Computed properties of MoRuFe2 (P4/mmm)

This crystal was derived from VRuCo2 (P4/mmm) by replacing Co by Fe, then replacing V by Mo.

Method
PBEsol: plane-wave DFT (VASP), gave the structure
revTPSS: meta-GGA DFT (VASP), relaxed for itself

Computing times, on virtual CPUs of a shared Intel Xeon server
Method | k-points | One run
PBEsol (VASP) | 10×10×10 | not given
revTPSS (VASP) | 10×10×10 | not given
PBEsol+DMFT (w2dynamics) | 16×16×16 | 17 min on 8 CPUs
One run is the wall time to compute the 4-atom cell from scratch, at fixed geometry with those k-points, plus any analysis of its bands, orbitals and charges, which differs between methods. DMFT's k-points and times are for primitive cells, which can have fewer atoms, and one run covers its bands and all the iterations of its loop.

The anisotropy is the energy with the spins across an axis, as a mean over such directions, less that with them along it. Here that axis is the crystal's main axis of symmetry. It is the spin-orbit part alone, with no dipolar or shape energy, for a perfectly ordered crystal at 0 K, from the magnetic force theorem on a finer k-mesh than the one listed (in the first method, 18×18×18). In tests on 17 metals, PBEsol gave the measured sign for 16, but came within a factor of two for only 10. Bulk MoRuFe2 was computed with parallel spins. At its relaxed geometry under PBEsol, the lower of two antiparallel starts ends about 20 meV per magnetic atom lower, so the moment, gap and stability given are not the ground state's.

Structure
The crystal is tetragonal (P4/mmm). Its primitive cell in extended XYZ format, in Å:
4
Lattice="3.6626 0 0 0 3.6626 0 0 0 3.6366" pbc="T T T"
Mo 0 0 0
Fe 0 1.831 1.818
Fe 1.831 0 1.818
Ru 1.831 1.831 0

Stability
In PBEsol it is unstable against its elements.

Properties
Property | PBEsol | revTPSS
Formation energy (eV/atom) | 0.044 | n/a
Spin moment per atom (μB) | 0.34 | 0.52
Volume per atom (Å³) | 12.20 | n/a
Magnetocrystalline anisotropy (positive for an easy axis), in meV/atom | −0.022 | n/a
Magnetocrystalline anisotropy per volume (positive for an easy axis), in MJ/m³ | −0.29 | n/a

It has no band gap in PBEsol, and the states at the Fermi level are mainly Fe d and Ru d. The machine-learned potential SevenNet-0 has no result, as it relaxes the parent to another structure. Dynamical mean-field theory (PBEsol+DMFT in w2dynamics; U = 6.6 eV and J = 0.82 eV on Fe d; U = 3.2 eV and J = 0.53 eV on Mo d; U = 4.7 eV and J = 0.62 eV on Ru d) describes the paramagnet at 600 K. Such results depend on U and J. The paramagnet is a Fermi liquid. It has a mass enhancement of 1.7 and no large unscreened d moment.